Relaxed structures: W2Ir3Co3

In W2Ir3Co3, one Ir atom in 12 (site 1 of 2) was replaced by Ni, Ag or Pt. All runs used one cell of 32 atoms, in which the atoms and the lattice relaxed.

W2Ir3Co3 (Amm2), spin-polarized, relaxed in r2SCAN:
{"group": "Amm2", "cell": {"a": 4.285, "b": 5.385, "c": 9.166}, "sites": [["Co", "2a", 0, 0, 0.5047], ["Co", "4e", 0.5, 0.2427, 0.4239], ["Ir", "2b", 0.5, 0, 0.1705], ["Ir", "4d", 0, 0.2485, 0.26], ["W", "2a", 0, 0, 0.0003], ["W", "2b", 0.5, 0, 0.6667]]}

Ni substituting for Ir (site 1 of 2) in W2Ir3Co3 (Amm2), 1 in 12, spin-polarized, relaxed in r2SCAN:
{"group": "Cmm2", "cell": {"a": 8.546, "b": 10.722, "c": 9.15}, "sites": [["Co", "4c", 0.25, 0.25, 0.9948], ["Co", "4d", 0.2499, 0, 0.4961], ["Co", "4e", 0, 0.1207, 0.5769], ["Co", "4e", 0, 0.128, 0.0759], ["Co", "4e", 0, 0.3731, 0.0734], ["Co", "4e", 0, 0.3798, 0.5778], ["Ir", "2a", 0, 0, 0.8299], ["Ir", "4e", 0, 0.2499, 0.3287], ["Ir", "8f", 0.2473, 0.3765, 0.741], ["Ir", "8f", 0.2499, 0.3743, 0.2394], ["Ni", "2b", 0, 0.5, 0.8345], ["W", "2a", 0, 0, 0.3337], ["W", "2b", 0, 0.5, 0.3337], ["W", "4c", 0.25, 0.25, 0.4995], ["W", "4d", 0.2483, 0.5, 0.9977], ["W", "4e", 0, 0.2525, 0.8327]]}

Ni substituting for Ir (site 1 of 2) in W2Ir3Co3 (Amm2), 1 in 12, spin-polarized, relaxed in PBEsol:
{"group": "Cmm2", "cell": {"a": 8.446, "b": 10.663, "c": 9.111}, "sites": [["Co", "4c", 0.25, 0.25, 0.9965], ["Co", "4d", 0.248, 0.5, 0.498], ["Co", "4e", 0, 0.1219, 0.5758], ["Co", "4e", 0, 0.1274, 0.075], ["Co", "4e", 0, 0.372, 0.0735], ["Co", "4e", 0, 0.3784, 0.5752], ["Ir", "2a", 0, 0, 0.8282], ["Ir", "4e", 0, 0.2498, 0.3269], ["Ir", "8f", 0.247, 0.377, 0.7412], ["Ir", "8f", 0.2498, 0.374, 0.2389], ["Ni", "2b", 0, 0.5, 0.8281], ["W", "2a", 0, 0, 0.3374], ["W", "2b", 0, 0.5, 0.3365], ["W", "4c", 0.25, 0.25, 0.5006], ["W", "4d", 0.2473, 0.5, 0.9978], ["W", "4e", 0, 0.2524, 0.8357]]}

Ni substituting for Ir (site 1 of 2) in W2Ir3Co3 (Amm2), 1 in 12, spin-polarized, relaxed in HSE06 (doubtful):
{"group": "Cmm2", "cell": {"a": 8.6, "b": 10.742, "c": 9.232}, "sites": [["Co", "4c", 0.25, 0.25, 0.9927], ["Co", "4d", 0.2499, 0.5, 0.4938], ["Co", "4e", 0, 0.1177, 0.5778], ["Co", "4e", 0, 0.1312, 0.077], ["Co", "4e", 0, 0.3707, 0.074], ["Co", "4e", 0, 0.3814, 0.5792], ["Ir", "2a", 0, 0, 0.8356], ["Ir", "4e", 0, 0.2499, 0.3372], ["Ir", "8f", 0.2472, 0.3768, 0.7414], ["Ir", "8f", 0.25, 0.1261, 0.2387], ["Ni", "2b", 0, 0.5, 0.8357], ["W", "2a", 0, 0, 0.3279], ["W", "2b", 0, 0.5, 0.3277], ["W", "4c", 0.25, 0.25, 0.4998], ["W", "4d", 0.2491, 0.5, 0.9986], ["W", "4e", 0, 0.2509, 0.8265]]}

Ag substituting for Ir (site 1 of 2) in W2Ir3Co3 (Amm2), 1 in 12, spin-polarized, relaxed in r2SCAN:
{"group": "Cmm2", "cell": {"a": 8.604, "b": 10.793, "c": 9.171}, "sites": [["Ag", "2b", 0, 0.5, 0.8331], ["Co", "4c", 0.25, 0.25, 0.9946], ["Co", "4d", 0.2494, 0, 0.4962], ["Co", "4e", 0, 0.1202, 0.5749], ["Co", "4e", 0, 0.1287, 0.0761], ["Co", "4e", 0, 0.3705, 0.077], ["Co", "4e", 0, 0.3774, 0.5756], ["Ir", "2a", 0, 0, 0.8297], ["Ir", "4e", 0, 0.2501, 0.3289], ["Ir", "8f", 0.2475, 0.1255, 0.7398], ["Ir", "8f", 0.2497, 0.1258, 0.2403], ["W", "2a", 0, 0, 0.3327], ["W", "2b", 0, 0.5, 0.3323], ["W", "4c", 0.25, 0.25, 0.4988], ["W", "4d", 0.2434, 0, 0.0025], ["W", "4e", 0, 0.2469, 0.8315]]}

Ag substituting for Ir (site 1 of 2) in W2Ir3Co3 (Amm2), 1 in 12, spin-polarized, relaxed in PBEsol:
{"group": "Cmm2", "cell": {"a": 8.504, "b": 10.726, "c": 9.125}, "sites": [["Ag", "2b", 0, 0.5, 0.8288], ["Co", "4c", 0.25, 0.25, 0.9963], ["Co", "4d", 0.2485, 0.5, 0.4983], ["Co", "4e", 0, 0.1217, 0.5734], ["Co", "4e", 0, 0.128, 0.0755], ["Co", "4e", 0, 0.37, 0.0766], ["Co", "4e", 0, 0.3757, 0.5721], ["Ir", "2a", 0, 0, 0.8273], ["Ir", "4e", 0, 0.2495, 0.3266], ["Ir", "8f", 0.2474, 0.125, 0.7402], ["Ir", "8f", 0.2497, 0.3738, 0.2395], ["W", "2a", 0, 0, 0.3368], ["W", "2b", 0, 0.5, 0.3359], ["W", "4c", 0.25, 0.25, 0.4999], ["W", "4d", 0.2442, 0, 0.0018], ["W", "4e", 0, 0.2481, 0.8358]]}

Ag substituting for Ir (site 1 of 2) in W2Ir3Co3 (Amm2), 1 in 12, spin-polarized, relaxed in HISS (doubtful):
{"group": "Cmm2", "cell": {"a": 8.693, "b": 10.808, "c": 9.257}, "sites": [["Ag", "2b", 0, 0.5, 0.84], ["Co", "4c", 0.25, 0.25, 0.9901], ["Co", "4d", 0.2478, 0.5, 0.4916], ["Co", "4e", 0, 0.1158, 0.5769], ["Co", "4e", 0, 0.1426, 0.0755], ["Co", "4e", 0, 0.3769, 0.0841], ["Co", "4e", 0, 0.3795, 0.5794], ["Ir", "2a", 0, 0, 0.8364], ["Ir", "4e", 0, 0.2514, 0.3418], ["Ir", "8f", 0.2478, 0.1269, 0.2376], ["Ir", "8f", 0.2487, 0.1251, 0.7396], ["W", "2a", 0, 0, 0.3231], ["W", "2b", 0, 0.5, 0.329], ["W", "4c", 0.25, 0.25, 0.5007], ["W", "4d", 0.2395, 0, 0.0038], ["W", "4e", 0, 0.2432, 0.8176]]}

Pt substituting for Ir (site 1 of 2) in W2Ir3Co3 (Amm2), 1 in 12, spin-polarized, relaxed in r2SCAN:
{"group": "Cmm2", "cell": {"a": 8.586, "b": 10.783, "c": 9.17}, "sites": [["Co", "4c", 0.25, 0.25, 0.9948], ["Co", "4d", 0.2498, 0, 0.4952], ["Co", "4e", 0, 0.1209, 0.5758], ["Co", "4e", 0, 0.1292, 0.0761], ["Co", "4e", 0, 0.3709, 0.0767], ["Co", "4e", 0, 0.3787, 0.5764], ["Ir", "2a", 0, 0, 0.8309], ["Ir", "4e", 0, 0.2501, 0.3297], ["Ir", "8f", 0.2484, 0.1249, 0.7392], ["Ir", "8f", 0.2498, 0.1258, 0.2398], ["Pt", "2b", 0, 0.5, 0.834], ["W", "2a", 0, 0, 0.3328], ["W", "2b", 0, 0.5, 0.3327], ["W", "4c", 0.25, 0.25, 0.4993], ["W", "4d", 0.2467, 0, 0.0009], ["W", "4e", 0, 0.2488, 0.8321]]}

Pt substituting for Ir (site 1 of 2) in W2Ir3Co3 (Amm2), 1 in 12, spin-polarized, relaxed in PBEsol:
{"group": "Cmm2", "cell": {"a": 8.498, "b": 10.713, "c": 9.119}, "sites": [["Co", "4c", 0.25, 0.25, 0.9965], ["Co", "4d", 0.2495, 0.5, 0.4968], ["Co", "4e", 0, 0.1221, 0.575], ["Co", "4e", 0, 0.1282, 0.0752], ["Co", "4e", 0, 0.371, 0.0757], ["Co", "4e", 0, 0.3774, 0.5746], ["Ir", "2a", 0, 0, 0.8274], ["Ir", "4e", 0, 0.25, 0.327], ["Ir", "8f", 0.249, 0.1243, 0.7395], ["Ir", "8f", 0.2499, 0.3739, 0.2396], ["Pt", "2b", 0, 0.5, 0.8282], ["W", "2a", 0, 0, 0.3367], ["W", "2b", 0, 0.5, 0.3363], ["W", "4c", 0.25, 0.25, 0.4999], ["W", "4d", 0.2472, 0, 0.0009], ["W", "4e", 0, 0.2489, 0.836]]}

Pt substituting for Ir (site 1 of 2) in W2Ir3Co3 (Amm2), 1 in 12, spin-polarized, relaxed in HSE06 (doubtful):
{"group": "Cmm2", "cell": {"a": 8.641, "b": 10.777, "c": 9.264}, "sites": [["Co", "4c", 0.25, 0.25, 0.9918], ["Co", "4d", 0.2498, 0.5, 0.4922], ["Co", "4e", 0, 0.1181, 0.5775], ["Co", "4e", 0, 0.132, 0.078], ["Co", "4e", 0, 0.3679, 0.0777], ["Co", "4e", 0, 0.3813, 0.5782], ["Ir", "2a", 0, 0, 0.8393], ["Ir", "4e", 0, 0.2499, 0.3378], ["Ir", "8f", 0.249, 0.1241, 0.7384], ["Ir", "8f", 0.2499, 0.1263, 0.2386], ["Pt", "2b", 0, 0.5, 0.8403], ["W", "2a", 0, 0, 0.3272], ["W", "2b", 0, 0.5, 0.3267], ["W", "4c", 0.25, 0.25, 0.4992], ["W", "4d", 0.2472, 0, 0.0016], ["W", "4e", 0, 0.248, 0.8254]]}
